Relaxed structures: EuPt2Si2

One point defect at a time was put into EuPt2Si2: Si-on-Pt antisite; Eu-on-Pt antisite. The perfect cell has 30 atoms. Its lattice was held, and the atoms relaxed.

EuPt2Si2 (Fmmm), spin-polarized, relaxed in PBEsol:
{"group": "Fmmm", "cell": {"a": 5.596, "b": 6.22, "c": 9.962}, "sites": [["Eu", "4a", 0, 0, 0], ["Pt", "8f", 0.25, 0.25, 0.25], ["Si", "8i", 0, 0, 0.3788]]}

A neutral Si-on-Pt antisite in EuPt2Si2 (Fmmm), 30-atom cell, spin-polarized, relaxed in PBEsol:
30
Lattice="-8.3556 -0.4412 0 -2.4198 -6.377 -4.9808 -2.4198 -6.377 4.9808" pbc="T T T"
Pt -10.926 -8.898 -2.488
Pt -6.739 -8.693 -2.511
Pt -8.687 -6.708 -2.511
Pt -4.509 -6.487 -2.491
Pt -6.446 -4.518 -2.488
Pt -2.278 -4.281 -2.511
Si -10.991 -10.981 -1.211
Si -6.827 -10.744 -1.184
Si -6.599 -6.606 -1.226
Si -2.419 -6.369 -1.225
Si -6.382 -2.435 -1.21
Si -2.19 -2.23 -1.185
Eu -8.801 -8.799 0.003
Eu -4.613 -8.549 0.009
Eu -8.573 -4.617 0.003
Eu -4.404 -4.425 0.009
Si -10.962 -10.983 1.209
Si -6.799 -10.775 1.22
Si -10.738 -6.818 1.19
Si -6.636 -6.598 1.189
Si -6.411 -2.433 1.209
Si -2.218 -2.199 1.22
Pt -10.891 -8.898 2.49
Pt -6.688 -8.677 2.497
Pt -8.687 -6.708 2.535
Si -4.51 -6.487 2.491
Pt -6.482 -4.519 2.49
Pt -2.329 -4.297 2.497
Eu -6.572 -6.595 4.97
Eu -2.446 -6.38 4.97

A neutral Eu-on-Pt antisite in EuPt2Si2 (Fmmm), 30-atom cell, spin-polarized, relaxed in PBEsol:
30
Lattice="-8.3556 -0.4412 0 -2.4198 -6.377 -4.9808 -2.4198 -6.377 4.9808" pbc="T T T"
Eu -6.578 -6.599 -4.932
Eu -2.438 -6.375 -4.932
Pt -8.689 -6.711 -2.596
Pt -10.974 -8.914 -2.472
Pt -6.779 -8.728 -2.533
Pt -4.511 -6.489 -2.482
Pt -6.397 -4.499 -2.474
Pt -2.237 -4.245 -2.531
Si -10.742 -6.801 -1.288
Si -6.636 -6.612 -1.29
Si -10.981 -10.98 -1.191
Si -6.394 -2.434 -1.191
Si -2.192 -2.356 -1.051
Si -6.825 -10.611 -1.047
Eu -8.814 -8.81 -0.011
Eu -4.647 -8.584 -0.044
Eu -8.561 -4.608 -0.012
Eu -4.371 -4.39 -0.045
Si -10.53 -6.77 1.048
Si -6.836 -6.647 1.05
Si -10.918 -10.956 1.218
Si -6.453 -2.464 1.216
Si -6.771 -10.741 1.279
Si -2.244 -2.236 1.278
Eu -4.504 -6.481 2.422
Pt -10.839 -8.92 2.487
Pt -6.692 -8.656 2.546
Pt -6.543 -4.504 2.477
Pt -2.326 -4.32 2.545
Pt -8.685 -6.708 2.595
